Crystal record: Pb2SnTiO6 (Pm)

Pb2SnTiO6 was modelled from Ba2ZrTiO6 (Pm; itself made from BaTiO3 by substitution) by replacing Ba by Pb, then replacing Zr by Sn, then relaxing it anew from a structure of space group Pm.

How was it computed?
The geometry is from PBE (Quantum ESPRESSO, 80 Ry cutoff) under symmetry constraints. Single-point runs followed with the hybrid HSE06 (VASP). Values from PBEsol+U (VASP; U = 4.2 eV on Ti d) follow a separate relaxation.

Computing times, on virtual CPUs of a shared server
Method | k-points | One run
PBE (Quantum ESPRESSO) | 6×6×3 | 3.6 min on 8 CPUs
PBEsol+U (VASP) | 6×6×3 | not given
r2SCAN (VASP) | 6×6×3 | not given
HSE06 (VASP) | 4×4×2 | not given
One run is the wall time to compute the 10-atom cell from scratch, at fixed geometry with those k-points, plus any analysis of its bands, orbitals and charges, which differs between methods.

A machine-learned potential finds that this structure, once disturbed, distorts and gains at least 7 meV per atom. The relaxed crystal lies within 0.1 Å of the higher symmetry Pmm2. In a test of crystals so near a higher symmetry, about one in twenty had stopped over 1 meV per atom short of its minimum. Spin-orbit coupling is left out of the properties listed below, though the crystal holds Pb.

Where are the atoms?
The crystal is monoclinic (Pm). Its primitive cell in POSCAR format:
Pb2SnTiO6
1.0
4.2861 0 0.0022
0 4.0229 0
-0.0341 0 7.9834
O Ti Sn Pb
6 1 1 2
Direct
0.9494 0.5 0.7534
0.4529 0.5 0.5108
0.4533 0 0.7533
0.9913 0.5 0.257
0.4489 0.5 0.9941
0.4438 0 0.2537
0.5394 0.5 0.7511
0.5195 0.5 0.2517
0.0825 0 0.992
0.0788 0 0.5031

What does the calculation predict?
Property | PBE | HSE06 | PBEsol+U
Band gap (eV) | 1.87 | 3.13 | 2.17
Formation energy (eV/atom) | −1.799 | n/a | n/a
Volume per atom (Å³) | 13.77 | n/a | 13.16
Harmonic-mean electron mass (m_e) | 0.600 | n/a | 0.435

In PBE the gap is direct; the valence edge is mainly O p and Pb s.

What has been measured?
A sample of this composition has been made, with a cell that fits P4mm (Jaffe et al., 1955).

What is known of its stability?
At 0 K, the machine-learned potential MACE-MPA-0 finds it unstable, with imaginary vibration at the zone centre (down to 41i cm⁻¹). In PBE another structure, of space group Pmm2, lies 7 meV/atom lower.